Relaxed structures: CuSn4

Films of CuSn4 with (010) faces were cut to different thicknesses. Each has the bulk's composition, and bare surfaces. The in-plane lattice was held at the bulk's, and all atoms relaxed.

CuSn4 (Ccce), relaxed in PBE:
{"group": "Ccce", "origin": 2, "cell": {"a": 6.409, "b": 12.051, "c": 6.396}, "sites": [["Cu", "4b", 0, 0.25, 0.75], ["Sn", "16i", 0.1765, 0.123, 0.0724]]}

The (010) surface of CuSn4 (Ccce), 6.0 Å film, relaxed in PBE:
10
Lattice="6.4093 0 0 0 6.3963 0 0 0 16.0598" pbc="T T F"
Sn 5.328 1.074 6.63
Sn 2.123 2.124 6.63
Sn 4.286 4.272 6.63
Sn 1.081 5.322 6.63
Cu 3.205 0 8.03
Cu 0 3.198 8.03
Sn 1.081 1.074 9.43
Sn 4.286 2.124 9.43
Sn 2.123 4.272 9.43
Sn 5.328 5.322 9.43

The (010) surface of CuSn4 (Ccce), 12.1 Å film, relaxed in PBE:
20
Lattice="6.4093 0 0 0 6.3963 0 0 0 22.0849" pbc="T T F"
Sn 5.253 1.158 6.616
Sn 2.048 2.04 6.616
Sn 4.361 4.356 6.616
Sn 1.156 5.238 6.616
Cu 3.205 0 8.198
Cu 0 3.198 8.198
Sn 1.092 1.105 9.57
Sn 4.296 2.093 9.57
Sn 2.113 4.303 9.57
Sn 5.318 5.291 9.57
Sn 2.113 1.105 12.515
Sn 5.318 2.093 12.515
Sn 1.092 4.303 12.515
Sn 4.296 5.291 12.515
Cu 0 0 13.887
Cu 3.205 3.198 13.887
Sn 4.361 1.158 15.469
Sn 1.156 2.04 15.469
Sn 5.253 4.356 15.469
Sn 2.048 5.238 15.469

The (010) surface of CuSn4 (Ccce), 18.1 Å film, relaxed in PBE:
30
Lattice="6.4093 0 0 0 6.3963 0 0 0 28.1101" pbc="T T F"
Sn 5.252 1.154 6.63
Sn 2.048 2.044 6.63
Sn 4.362 4.352 6.63
Sn 1.157 5.242 6.63
Cu 3.205 0 8.213
Cu 0 3.198 8.213
Sn 1.082 1.098 9.577
Sn 4.287 2.101 9.577
Sn 2.123 4.296 9.577
Sn 5.327 5.299 9.577
Sn 2.075 1.138 12.544
Sn 5.279 2.06 12.544
Sn 1.13 4.336 12.544
Sn 4.335 5.258 12.544
Cu 0 0 14.055
Cu 3.205 3.198 14.055
Sn 4.335 1.138 15.566
Sn 1.13 2.06 15.566
Sn 5.279 4.336 15.566
Sn 2.075 5.258 15.566
Sn 5.327 1.098 18.533
Sn 2.123 2.101 18.533
Sn 4.287 4.296 18.533
Sn 1.082 5.299 18.533
Cu 3.205 0 19.897
Cu 0 3.198 19.897
Sn 1.157 1.154 21.48
Sn 4.362 2.044 21.48
Sn 2.048 4.352 21.48
Sn 5.252 5.242 21.48
